Crystal record: Cd2HgZn2SeS4 (Cm)

Cd2HgZn2SeS4 was modelled from Cd2HgZn2S5 (Cm; itself made from CdS by substitution) by replacing 20% of the S by Se in an ordered pattern.

How was it computed?
PBE: plane-wave DFT (VASP), gave the structure
PET-OMAD-S: machine-learned potential, relaxed for itself

Computing times, on virtual CPUs of a shared server
Method | k-points | One run
PBE (VASP) | 7×7×7 | 2.9 min on 6 CPUs
PET-OMAD-S | n/a | under 1 s on 1 CPU
One run is the wall time to compute the 10-atom cell from scratch, at fixed geometry with those k-points, plus any analysis of its bands, orbitals and charges, which differs between methods.

Spin-orbit coupling is left out of the properties listed below, though the crystal holds Hg. The formation energy's elemental references include the S8 molecule.

Where are the atoms?
The crystal is monoclinic (Cm). Its primitive cell in POSCAR format:
Cd2HgZn2SeS4
1.0
-4.089 0 0
2.0445 -3.2814 5.9475
2.0445 6.7694 5.937
Se S Zn Cd Hg
1 4 2 2 1
Direct
0.3974 0.9301 0.8648
0.6141 0.559 0.6693
0.8066 0.1674 0.4459
0.9987 0.7592 0.2381
0.1829 0.3362 0.0295
0.0004 0.9957 0.0051
0.1959 0.5889 0.8029
0.4067 0.2075 0.6059
0.7935 0.4037 0.1834
0.6037 0.8022 0.4053

Hg has 4 S at 2.58 to 2.59 Å.

What is known of its stability?
At 0 K, PET-OMAD-S finds no imaginary vibration in a supercell of 80 atoms. Its PBE energy of mixing from Cd2HgZn2S5 and Cd2HgZn2Se5 in the Cm structure is +5 meV/atom.

What does the calculation predict?
Property | PBE | PET-OMAD-S
Band gap (eV) | 0.74 | n/a
Formation energy (eV/atom) | −0.574 | −0.587
Volume per atom (Å³) | 24.43 | 23.10
Bulk modulus (GPa) | n/a | 63
Harmonic-mean electron mass (m_e) | 0.093 | n/a
Harmonic-mean hole mass (m_e) | 0.23 | n/a

In PBE the gap is direct; the valence edge is mainly S p and Se p.